Relaxed structures from a DFT study of Pt on Si's site in Si3N4 (P63/m); Pt relaxed off the site

They can include metastable forms, forms that only their symmetry keeps from distorting, and reference structures, such as a clean host or a free molecule. Many lattices were held, and may come from another functional.

A supercell with the defect (48 N, 1 Pt and 35 Si atoms, charge -4), relaxed in r2SCAN:
84
Lattice="3.8027 -6.5864 5.8111 -7.6053 0 5.8111 -3.8027 -6.5864 -5.8111" pbc="T T T"
N -2.905 -8.523 -2.263
N -2.384 -4.581 -2.18
N -6.275 -6.446 -2.143
N -1.808 -10.418 -1.201
Si -3.353 -9.437 -0.782
N -8.995 -6.793 -0.759
N -5.135 -8.621 -0.733
N -1.426 -6.76 -0.731
Si -6.202 -5.448 -0.739
Si -1.583 -5.056 -0.73
N -4.773 -4.467 -0.704
N -1.393 -1.969 -0.724
Pt -0.399 -11.018 0.148
N -7.59 -8.769 0.701
N -2.807 -8.703 0.734
Si -5.964 -8.131 0.693
Si -1.347 -7.752 0.732
Si -8.962 -7.707 0.714
N -6.177 -6.392 0.733
N -2.396 -4.599 0.741
Si -4 -3.949 0.725
N -3.834 -2.24 0.717
Si -2.261 -1.526 0.726
N 0.027 -8.63 0.754
Si -3.58 -9.278 2.148
Si -2.436 -12.045 2.205
Si -5.398 -11.652 2.153
N -3.817 -10.988 2.15
N -5.17 -8.552 2.181
N -8.951 -6.769 2.168
N -1.442 -6.766 2.199
Si -6.212 -5.443 2.185
Si 1.437 -5.377 2.23
Si -1.566 -5.055 2.2
Si -9.168 -5.048 2.162
N -7.559 -4.383 2.221
N -4.806 -4.434 2.179
N 0.02 -4.347 2.212
Si -7.401 -2.671 2.181
Si 0.191 -2.609 2.164
N -1.427 -2.004 2.158
N -1.089 -11.112 2.335
N -6.172 -11.153 3.574
Si -0.216 -10.54 3.589
N -2.797 -8.768 3.618
N -7.597 -8.722 3.595
Si -6.011 -8.102 3.637
Si 1.571 -8.101 3.621
Si -1.391 -7.765 3.612
Si -8.992 -7.707 3.62
N 1.403 -6.385 3.646
N -2.462 -4.637 3.63
Si -4.021 -3.911 3.629
N -6.583 -2.167 3.631
N -3.807 -2.213 3.607
Si -5.17 -1.152 3.619
N -0.009 -8.799 3.656
N -6.161 -6.362 3.654
Si -2.19 -1.558 3.666
Si -7.843 -10.453 3.768
N -3.757 -10.982 5.045
Si -5.394 -11.633 5.061
Si -3.599 -9.271 5.07
N -5.152 -8.52 5.087
N -1.49 -6.841 5.075
Si -6.205 -5.411 5.113
Si 1.373 -5.391 5.119
Si -1.673 -5.117 5.097
N -7.593 -4.369 5.106
N -4.827 -4.367 5.081
Si -7.403 -2.647 5.082
N -0.144 -4.486 5.164
N -6.042 -11.198 6.536
N -2.789 -8.787 6.537
Si -6.048 -8.081 6.546
Si -1.391 -7.765 6.527
N -2.493 -4.669 6.534
N -6.589 -2.13 6.519
N 1.234 -6.444 6.575
N -6.101 -6.309 6.567
Si -4.021 -3.897 6.561
N -5.153 -8.524 8
N -1.439 -6.809 7.971
N -4.775 -4.38 8.004

A supercell with the defect (120 N, 1 Pt and 89 Si atoms, charge -4), relaxed in r2SCAN:
210
Lattice="0 -13.1728 0 -11.408 -6.5864 0 0 0 -14.5277" pbc="T T T"
Pt -0.411 -11.011 -14.387
Si -5.969 -8.14 -13.853
N -9.86 -17.8 -13.794
N -6.58 -15.391 -13.797
N -11.384 -15.226 -13.779
Si -9.851 -14.691 -13.806
Si -5.195 -14.351 -13.794
N -9.898 -12.911 -13.803
N -6.342 -11.268 -13.769
Si -7.858 -10.469 -13.79
N -7.601 -8.767 -13.804
N -10.391 -8.738 -13.792
N -2.818 -8.708 -13.794
Si -1.353 -7.766 -13.805
Si -8.976 -7.709 -13.809
N -6.175 -6.398 -13.819
N -2.414 -4.601 -13.804
Si -4.008 -3.939 -13.809
N -3.824 -2.233 -13.793
Si -2.248 -1.51 -13.776
N -2.587 -13.022 -13.737
Si -9.186 -18.236 -12.359
Si -10.026 -12.007 -12.355
Si -3.586 -9.276 -12.381
N -5.194 -8.579 -12.356
Si -6.218 -5.454 -12.364
Si -1.594 -5.072 -12.352
N -4.8 -4.453 -12.352
Si -7.402 -15.864 -12.349
N -8.951 -15.116 -12.344
N -5.263 -13.398 -12.338
Si -2.466 -12.029 -12.308
Si -5.433 -11.666 -12.349
N -3.866 -10.984 -12.313
N -8.665 -10.937 -12.319
Si -11.208 -9.248 -12.346
N -8.99 -6.804 -12.327
N -1.449 -6.773 -12.335
N -7.57 -4.405 -12.304
N -0.006 -4.38 -12.342
N -1.39 -1.971 -12.324
N -1.126 -11.087 -12.192
N -10.017 -17.778 -10.89
N -6.581 -15.368 -10.886
Si -9.833 -14.709 -10.92
Si -5.194 -14.335 -10.893
N -10.002 -12.966 -10.898
N -6.262 -11.223 -10.877
Si -7.828 -10.491 -10.884
Si -0.238 -10.533 -10.94
N -10.401 -8.753 -10.882
N -7.608 -8.783 -10.867
N -0.009 -8.794 -10.863
N -2.809 -8.745 -10.899
Si -6.012 -8.119 -10.917
Si -1.385 -7.757 -10.921
Si -8.987 -7.743 -10.894
N -6.184 -6.394 -10.897
N -2.423 -4.601 -10.89
Si -4.016 -3.928 -10.905
N -3.822 -2.219 -10.886
Si -2.238 -1.524 -10.875
N -2.506 -13.011 -10.83
Si -9.203 -18.233 -9.458
Si -10.032 -12.024 -9.45
Si -3.593 -9.262 -9.461
N -5.187 -8.569 -9.45
N -1.41 -6.794 -9.451
Si -6.226 -5.438 -9.455
Si -1.591 -5.075 -9.453
Si -7.4 -15.851 -9.447
N -8.977 -15.133 -9.445
N -5.233 -13.381 -9.435
Si -2.413 -12.015 -9.431
Si -5.394 -11.654 -9.442
N -8.636 -10.995 -9.429
N -3.807 -10.976 -9.418
N -1.005 -11.015 -9.405
Si -11.208 -9.258 -9.438
N -9.014 -6.791 -9.438
N -7.601 -4.396 -9.428
N -4.817 -4.425 -9.443
N -0.002 -4.39 -9.437
N -1.384 -1.973 -9.42
N -10.016 -17.778 -7.992
N -11.404 -15.368 -7.98
N -3.805 -15.364 -7.985
N -6.583 -15.349 -7.992
Si -9.815 -14.694 -7.996
Si -5.188 -14.323 -7.988
N -10 -12.965 -7.99
N -2.402 -12.957 -7.955
N -6.231 -11.204 -7.982
Si -7.815 -10.5 -7.988
Si -0.205 -10.505 -7.983
N -10.397 -8.754 -7.983
N -7.611 -8.784 -7.993
N -2.789 -8.75 -8.003
Si -6.016 -8.112 -8.006
Si -8.989 -7.739 -7.994
Si -1.377 -7.743 -8.005
N -6.188 -6.385 -7.997
N -2.424 -4.613 -7.997
Si -4.008 -3.908 -8
Si -2.216 -1.501 -7.973
Si -9.178 -18.23 -6.552
Si -3.591 -9.248 -6.551
N -5.187 -8.564 -6.556
N -1.399 -6.784 -6.556
N -7.584 -4.386 -6.557
Si -7.387 -15.841 -6.539
N -8.966 -15.127 -6.541
N -5.213 -13.37 -6.535
Si -10.026 -12.015 -6.539
Si -2.406 -12.003 -6.502
Si -5.386 -11.643 -6.528
N -11.405 -10.967 -6.544
N -8.62 -11 -6.537
N -3.797 -10.965 -6.526
N -0.998 -10.996 -6.521
Si -11.207 -9.248 -6.529
N -9.008 -6.786 -6.548
Si -6.21 -5.43 -6.548
Si -1.587 -5.065 -6.547
N -4.808 -4.407 -6.544
N -1.38 -1.952 -6.518
N -9.987 -17.767 -5.114
N -11.395 -15.364 -5.109
N -3.798 -15.352 -5.085
N -6.573 -15.341 -5.094
Si -9.809 -14.686 -5.079
Si -5.179 -14.311 -5.075
N -9.994 -12.956 -5.088
N -6.224 -11.201 -5.075
Si -7.81 -10.496 -5.083
Si -0.177 -10.507 -5.061
N -7.62 -8.781 -5.121
N -10.4 -8.74 -5.084
N -2.789 -8.725 -5.116
Si -6.029 -8.111 -5.103
Si -8.989 -7.731 -5.091
Si -1.364 -7.733 -5.093
N -6.177 -6.384 -5.105
N -2.416 -4.594 -5.103
Si -4 -3.896 -5.09
Si -2.211 -1.48 -5.058
N -2.4 -12.937 -5.044
Si -3.607 -9.198 -3.651
N -5.225 -8.59 -3.675
N -8.999 -6.785 -3.653
N -1.368 -6.75 -3.674
N -7.561 -4.393 -3.689
Si -9.166 -18.22 -3.648
Si -7.386 -15.85 -3.637
N -8.952 -15.112 -3.641
N -5.209 -13.366 -3.626
Si -10.027 -12.004 -3.629
Si -2.37 -11.962 -3.556
Si -5.372 -11.632 -3.603
N -11.4 -10.95 -3.646
N -8.635 -10.972 -3.645
N -0.934 -11.027 -3.637
N -3.784 -10.934 -3.603
Si -11.201 -9.236 -3.62
Si -6.198 -5.44 -3.641
Si -1.579 -5.046 -3.645
N -4.794 -4.415 -3.644
N -1.379 -1.955 -3.616
N -2.911 -8.511 -2.275
N -9.948 -17.715 -2.243
N -6.573 -15.369 -2.196
N -3.805 -15.366 -2.178
N -11.401 -15.305 -2.248
Si -9.818 -14.681 -2.171
Si -5.193 -14.332 -2.173
N -9.973 -12.937 -2.181
N -6.279 -11.239 -2.18
Si -7.825 -10.475 -2.184
N -7.595 -8.771 -2.212
N -10.393 -8.735 -2.178
Si -5.971 -8.133 -2.164
Si -8.97 -7.728 -2.187
Si -1.391 -7.705 -2.199
N -6.163 -6.396 -2.202
N -2.407 -4.588 -2.196
Si -3.998 -3.91 -2.182
Si -2.218 -1.49 -2.152
N -2.411 -12.966 -2.148
Si -0.233 -10.456 -2.048
N -1.817 -10.414 -1.224
Si -3.356 -9.434 -0.787
N -8.986 -6.791 -0.753
N -7.564 -4.399 -0.778
Si -9.206 -18.216 -0.743
Si -7.398 -15.861 -0.733
N -8.947 -15.105 -0.736
N -5.299 -13.421 -0.719
Si -10.016 -11.995 -0.721
Si -2.434 -11.967 -0.671
Si -5.489 -11.693 -0.691
N -11.405 -10.953 -0.731
N -8.65 -10.932 -0.738
Si -11.205 -9.234 -0.716
N -5.142 -8.621 -0.75
N -1.427 -6.762 -0.742
Si -6.213 -5.445 -0.745
Si -1.584 -5.066 -0.732
N -4.793 -4.44 -0.74
N -1.39 -1.963 -0.702
N -3.958 -11.064 -0.617

A supercell with the defect (48 N, 1 Pt and 35 Si atoms, charge -4), relaxed in HSE06:
84
Lattice="3.7991 -6.5802 5.8041 -7.5982 0 5.8041 -3.7991 -6.5802 -5.8041" pbc="T T T"
N -2.902 -8.51 -2.259
N -2.386 -4.569 -2.179
N -6.271 -6.434 -2.143
N -1.809 -10.409 -1.19
Si -3.348 -9.424 -0.783
N -8.988 -6.779 -0.759
N -5.131 -8.607 -0.733
N -1.427 -6.744 -0.731
Si -6.2 -5.436 -0.74
Si -1.585 -5.042 -0.73
N -4.773 -4.455 -0.705
N -1.391 -1.961 -0.724
Pt -0.401 -10.983 0.158
N -7.585 -8.753 0.699
N -2.807 -8.686 0.731
Si -5.96 -8.118 0.691
Si -8.954 -7.691 0.713
Si -1.348 -7.734 0.73
N -6.173 -6.38 0.73
N -2.398 -4.586 0.74
Si -4.001 -3.937 0.724
N -3.831 -2.229 0.716
Si -2.259 -1.519 0.723
N 0.026 -8.608 0.755
Si -5.397 -11.632 2.15
N -3.818 -10.971 2.146
Si -3.578 -9.262 2.144
Si -2.438 -12.026 2.2
N -5.167 -8.537 2.178
N -8.943 -6.756 2.167
N -1.444 -6.75 2.196
Si -6.21 -5.433 2.182
Si 1.433 -5.364 2.23
Si -9.163 -5.035 2.159
Si -1.568 -5.04 2.196
N -7.555 -4.373 2.219
N -4.806 -4.423 2.176
N 0.017 -4.335 2.209
Si -7.394 -2.662 2.177
Si 0.191 -2.601 2.161
N -1.426 -1.995 2.154
N -1.096 -11.089 2.329
N -6.172 -11.138 3.57
Si -0.221 -10.521 3.584
N -2.796 -8.752 3.612
N -7.594 -8.709 3.594
Si -6.009 -8.09 3.633
Si 1.568 -8.088 3.616
Si -8.984 -7.694 3.617
Si -1.392 -7.749 3.606
N -6.158 -6.35 3.649
N 1.401 -6.373 3.643
N -2.465 -4.624 3.625
Si -4.023 -3.899 3.624
N -6.577 -2.158 3.626
N -3.804 -2.203 3.601
Si -5.165 -1.143 3.614
N -0.012 -8.783 3.652
Si -2.189 -1.551 3.661
Si -7.84 -10.438 3.77
N -3.758 -10.965 5.038
Si -5.393 -11.614 5.055
Si -3.596 -9.256 5.063
N -5.149 -8.504 5.082
N -1.492 -6.826 5.068
Si -6.204 -5.399 5.107
Si 1.362 -5.38 5.11
Si -1.677 -5.103 5.09
N -7.589 -4.357 5.099
N -4.827 -4.355 5.076
Si -7.395 -2.639 5.075
N -0.148 -4.474 5.156
N -6.044 -11.188 6.528
N -2.787 -8.772 6.528
Si -6.043 -8.064 6.538
Si -1.39 -7.749 6.518
N -2.496 -4.658 6.527
N -6.583 -2.121 6.511
N 1.237 -6.429 6.562
N -6.095 -6.294 6.56
Si -4.023 -3.885 6.555
N -5.148 -8.509 7.99
N -1.438 -6.794 7.96
N -4.774 -4.368 7.998

A supercell with the defect (48 N, 1 Pt and 35 Si atoms, charge -4), relaxed in PBEsol:
84
Lattice="3.8129 -6.6042 5.8211 -7.6259 0 5.8211 -3.8129 -6.6042 -5.8211" pbc="T T T"
N -2.917 -8.521 -2.265
N -6.297 -6.467 -2.151
N -2.4 -4.579 -2.183
N -1.819 -10.424 -1.207
Si -3.363 -9.451 -0.786
N -9.023 -6.792 -0.759
N -5.142 -8.651 -0.735
N -1.42 -6.763 -0.731
Si -6.232 -5.464 -0.743
Si -1.592 -5.053 -0.731
N -4.8 -4.476 -0.711
N -1.39 -1.976 -0.725
Pt -0.422 -11.001 0.165
N -7.613 -8.785 0.697
N -2.817 -8.706 0.732
Si -5.978 -8.158 0.693
Si -1.346 -7.763 0.732
Si -8.981 -7.712 0.716
N -6.2 -6.413 0.732
N -2.412 -4.601 0.743
Si -4.026 -3.956 0.725
N -3.847 -2.243 0.717
Si -2.266 -1.538 0.726
N 0.021 -8.676 0.753
Si -2.449 -12.079 2.203
Si -5.417 -11.666 2.154
N -3.827 -11.011 2.156
Si -3.58 -9.298 2.15
N -5.18 -8.577 2.185
N -8.972 -6.768 2.171
N -1.436 -6.77 2.2
Si -6.242 -5.462 2.188
Si 1.434 -5.391 2.241
Si -1.574 -5.051 2.203
Si -9.204 -5.042 2.165
N -7.587 -4.388 2.223
N -4.833 -4.444 2.182
N 0.021 -4.35 2.219
Si -7.413 -2.672 2.183
Si 0.201 -2.611 2.168
N -1.429 -2.017 2.161
N -1.096 -11.132 2.321
N -6.201 -11.167 3.581
Si -0.229 -10.558 3.593
N -2.796 -8.783 3.623
N -7.62 -8.738 3.593
Si -6.026 -8.127 3.643
Si 1.579 -8.122 3.629
Si -1.388 -7.771 3.617
Si -9.012 -7.714 3.626
N -2.475 -4.636 3.636
Si -4.046 -3.915 3.634
N -6.592 -2.165 3.637
N -3.819 -2.212 3.612
Si -5.178 -1.139 3.625
N -0.009 -8.816 3.663
N -6.183 -6.381 3.661
N 1.409 -6.4 3.661
Si -2.194 -1.568 3.671
Si -7.872 -10.469 3.775
Si -5.424 -11.645 5.072
N -3.777 -11.006 5.056
Si -3.601 -9.291 5.079
N -5.163 -8.541 5.097
N -1.494 -6.843 5.082
Si -6.234 -5.43 5.124
Si 1.389 -5.399 5.138
Si -1.678 -5.113 5.106
N -7.616 -4.374 5.116
N -4.854 -4.376 5.091
Si -7.413 -2.65 5.09
N -0.137 -4.49 5.183
N -6.089 -11.205 6.549
N -2.787 -8.802 6.547
Si -1.386 -7.77 6.537
N -2.508 -4.666 6.545
N -6.598 -2.127 6.531
Si -6.067 -8.11 6.558
N 1.224 -6.469 6.587
N -6.129 -6.332 6.584
Si -4.046 -3.898 6.571
N -5.163 -8.546 8.013
N -1.444 -6.81 7.985
N -4.797 -4.385 8.02
